Relaxed structures: InGaSb2

In InGaSb2, every Sb atom was replaced by P or As. Each began in the structure of InGaSb2, and the atoms and the lattice relaxed within its symmetry.

InGaSb2 (P3m1), relaxed in r2SCAN+D3(BJ) (VASP):
{"group": "P3m1", "cell": {"a": 4.449, "c": 7.361}, "sites": [["Ga", "1b", "1/3", "2/3", 0.5128], ["In", "1c", "2/3", "1/3", 0.0093], ["Sb", "1b", "1/3", "2/3", 0.1522], ["Sb", "1c", "2/3", "1/3", 0.6258]]}

InGaAs2 (P3m1), relaxed in PBEsol (VASP):
{"group": "P3m1", "cell": {"a": 4.143, "c": 6.847}, "sites": [["As", "1b", "1/3", "2/3", 0.1536], ["As", "1c", "2/3", "1/3", 0.6243], ["Ga", "1b", "1/3", "2/3", 0.5124], ["In", "1c", "2/3", "1/3", 0.0097]]}

InGaAs2 (P3m1), relaxed in r2SCAN+D3(BJ) (VASP):
{"group": "P3m1", "cell": {"a": 4.131, "c": 6.832}, "sites": [["As", "1b", "1/3", "2/3", 0.1539], ["As", "1c", "2/3", "1/3", 0.6243], ["Ga", "1b", "1/3", "2/3", 0.512], ["In", "1c", "2/3", "1/3", 0.0097]]}

InGaAs2 (P3m1), held on the lattice of InGaSb2, relaxed in PBEsol (VASP):
{"group": "P3m1", "cell": {"a": 4.454, "c": 7.351}, "sites": [["As", "1b", "1/3", "2/3", 0.1502], ["As", "1c", "2/3", "1/3", 0.6259], ["Ga", "1b", "1/3", "2/3", 0.5094], ["In", "1c", "2/3", "1/3", 0.0144]]}
